Trigonal TiW5N6 from first principles

TiW5N6 was modelled from HfMo5N6 (P-31m; itself made from MoN by substitution) by replacing Mo by W, then replacing Hf by Ti.

Method
Structure relaxed by PBE in a DFT program. Relaxed separately: the machine-learned potential PET-OMat-S and r2SCAN.

Computing times, on virtual CPUs of a shared Intel Xeon (Granite Rapids) server
Method | k-points | One run
PBE | 8×8×6 | 74 s on 1 CPU
r2SCAN | 8×8×6 | 39 s on 1 CPU
PET-OMat-S | n/a | under 1 s on 1 CPU
One run is the wall time to compute the 12-atom cell from scratch, at fixed geometry with those k-points, plus any analysis of its bands, orbitals and charges, which differs between methods.

The density of states is a broadened average over interpolated bands, and can be 20% or more from the value at the Fermi level itself.

Structure
The crystal is trigonal (P-31m). Its primitive cell in POSCAR format:
TiW5N6
1.0
4.9362 0 0
-2.4681 4.2749 0
0 0 5.7423
N W Ti
6 5 1
Direct
0.3308 0 0.2519
0.3308 0.3308 0.7481
0.6692 0.6692 0.2519
0.6692 0 0.7481
0 0.3308 0.2519
0 0.6692 0.7481
0 0 0
0.3333 0.6667 0
0.3333 0.6667 0.5
0.6667 0.3333 0
0.6667 0.3333 0.5
0 0 0.5

Properties
Property | PBE | PET-OMat-S | r2SCAN
Formation energy (eV/atom) | −0.429 | −0.510 | −0.526
Volume per atom (Å³) | 10.10 | 10.11 | 9.95
Bulk modulus (GPa) | n/a | 356 | n/a
Density of states within 0.4 eV of E_F (states/eV per atom) | 0.44 | n/a | 0.42
Highest phonon at Γ (cm⁻¹) | 608 | 612 | n/a

It has no band gap in PBE, and the states at the Fermi level are mainly W d.

Stability
At 0 K, PBE finds no imaginary vibration at the zone centre.